Relaxed structures: MgNbPd6

One point defect at a time was put into MgNbPd6: Mg vacancy; Mg-on-Nb antisite; Pd vacancy (next to 4 Mg and 8 Pd). The perfect cell has 32 atoms. Its lattice was held, and the atoms relaxed.

MgNbPd6 (P4/mmm), relaxed in PBEsol:
{"group": "P4/mmm", "cell": {"a": 3.919, "c": 7.771}, "sites": [["Mg", "1a", 0, 0, 0], ["Nb", "1b", 0, 0, 0.5], ["Pd", "1c", 0.5, 0.5, 0], ["Pd", "1d", 0.5, 0.5, 0.5], ["Pd", "4i", 0, 0.5, 0.2561]]}

A neutral Mg vacancy in MgNbPd6 (P4/mmm), 32-atom cell, relaxed in r2SCAN:
{"group": "I4/mmm", "cell": {"a": 7.888, "c": 15.655}, "sites": [["Mg", "2b", 0, 0, 0.5], ["Mg", "4c", 0, 0.5, 0], ["Nb", "4d", 0, 0.5, 0.25], ["Nb", "4e", 0, 0, 0.249], ["Pd", "8f", 0.25, 0.25, 0.25], ["Pd", "8h", 0.2499, 0.2499, 0.5], ["Pd", "16n", 0, 0.2487, 0.1272], ["Pd", "16n", 0, 0.2505, 0.3717]]}

A neutral Mg vacancy in MgNbPd6 (P4/mmm), 32-atom cell, relaxed in PBEsol:
{"group": "I4/mmm", "cell": {"a": 7.838, "c": 15.542}, "sites": [["Mg", "2b", 0, 0, 0.5], ["Mg", "4c", 0, 0.5, 0], ["Nb", "4d", 0, 0.5, 0.25], ["Nb", "4e", 0, 0, 0.249], ["Pd", "8f", 0.25, 0.25, 0.25], ["Pd", "8h", 0.2488, 0.2488, 0], ["Pd", "16n", 0, 0.2482, 0.1269], ["Pd", "16n", 0, 0.2505, 0.3721]]}

A neutral Mg-on-Nb antisite in MgNbPd6 (P4/mmm), 32-atom cell, relaxed in r2SCAN:
{"group": "I4/mmm", "cell": {"a": 7.888, "c": 15.655}, "sites": [["Mg", "2a", 0, 0, 0], ["Mg", "4d", 0, 0.5, 0.25], ["Mg", "4e", 0, 0, 0.2482], ["Nb", "2b", 0, 0, 0.5], ["Nb", "4c", 0, 0.5, 0], ["Pd", "8f", 0.25, 0.25, 0.25], ["Pd", "8h", 0.2474, 0.2474, 0.5], ["Pd", "16n", 0, 0.249, 0.3774], ["Pd", "16n", 0, 0.2532, 0.1227]]}

A neutral Mg-on-Nb antisite in MgNbPd6 (P4/mmm), 32-atom cell, relaxed in PBEsol:
{"group": "I4/mmm", "cell": {"a": 7.838, "c": 15.542}, "sites": [["Mg", "2a", 0, 0, 0], ["Mg", "4d", 0, 0.5, 0.25], ["Mg", "4e", 0, 0, 0.2483], ["Nb", "2b", 0, 0, 0.5], ["Nb", "4c", 0, 0.5, 0], ["Pd", "8f", 0.25, 0.25, 0.25], ["Pd", "8h", 0.2474, 0.2474, 0.5], ["Pd", "16n", 0, 0.2491, 0.3773], ["Pd", "16n", 0, 0.2531, 0.1229]]}

A neutral Pd vacancy (next to 4 Mg and 8 Pd) in MgNbPd6 (P4/mmm), 32-atom cell, relaxed in r2SCAN:
{"group": "I4/mmm", "cell": {"a": 7.888, "c": 15.655}, "sites": [["Mg", "8h", 0.2466, 0.2466, 0], ["Nb", "8f", 0.25, 0.25, 0.25], ["Pd", "2b", 0, 0, 0.5], ["Pd", "4c", 0, 0.5, 0], ["Pd", "4d", 0, 0.5, 0.25], ["Pd", "4e", 0, 0, 0.2488], ["Pd", "16n", 0, 0.2496, 0.3721], ["Pd", "16n", 0, 0.25, 0.1279]]}

A neutral Pd vacancy (next to 4 Mg and 8 Pd) in MgNbPd6 (P4/mmm), 32-atom cell, relaxed in PBEsol:
{"group": "I4/mmm", "cell": {"a": 7.838, "c": 15.542}, "sites": [["Mg", "8h", 0.2456, 0.2456, 0.5], ["Nb", "8f", 0.25, 0.25, 0.25], ["Pd", "2a", 0, 0, 0], ["Pd", "4c", 0, 0.5, 0], ["Pd", "4d", 0, 0.5, 0.25], ["Pd", "4e", 0, 0, 0.2509], ["Pd", "16n", 0, 0.2498, 0.1276], ["Pd", "16n", 0, 0.2501, 0.3719]]}
